Monoclinic Tl2TiCl2Br4 from first principles

The starting structure is a calculated one, made by putting other elements into a structure from the Materials Project or the Crystallography Open Database and relaxing it with the learned potential PET-OMat.

Structure relaxed by HSE06 in our DFT code. Also run on that structure: r2SCAN+rVV10+SOC (our DFT code). Relaxed separately: r2SCAN (our DFT code).

Computing times, on virtual CPUs of a shared AMD EPYC server
Method | k-points | One run
HSE06 (our DFT code) | 5×5×4 | 1.8 min on 4 CPUs
HSE06 (VASP) | 2×2×2 | not given
r2SCAN (our DFT code) | 5×5×4 | 68 s on 1 CPU
r2SCAN+rVV10+SOC (our DFT code) | 5×5×4 | 2.6 min on 2 CPUs
HISS+SOC (our DFT code) | 2×2×2 | 3.7 min on 2 CPUs
One run is the wall time to compute the 9-atom cell from scratch, at fixed geometry with those k-points, plus any analysis of its bands, orbitals and charges, which differs between methods. Semilocal runs correct the energies, forces and stresses of HSE06 (VASP) and HISS+SOC (our DFT code) for a coarse k-mesh, and a single run's time leaves them out.

The formation energy's elemental references include the Br2 molecule.

Property | Method and value
Band gap (eV) | HSE06 gives 2.70, r2SCAN gives 1.78, r2SCAN+rVV10+SOC gives 1.77
Formation energy (eV/atom) | HSE06 gives −1.324, r2SCAN gives −1.443
Volume per atom (Å³) | HSE06 gives 31.09, r2SCAN gives 29.61
Harmonic-mean electron mass (m_e) | r2SCAN gives 1.817, r2SCAN+rVV10+SOC gives 1.813

In HSE06 the gap is nearly direct; the conduction edge is mainly Ti d.

At 0 K, PBEsol in our DFT code finds a vibration that is very soft or unstable.

The crystal is monoclinic (C2/m). Its primitive cell in POSCAR format:
Tl2TiCl2Br4
1.0
6.2268 -3.7278 -0.1521
6.2268 3.7278 -0.1521
-4.4346 0 6.1348
Cl Ti Br Tl
2 1 4 2
Direct
0.2299 0.2299 0.2765
0.7701 0.7701 0.7235
0 0 0
0.7886 0.2656 0.7938
0.2114 0.7344 0.2062
0.7344 0.2114 0.2062
0.2656 0.7886 0.7938
0.2486 0.2486 0.7394
0.7514 0.7514 0.2606

Ti has 4 Br at 2.52 and 2 Cl at 2.31 Å.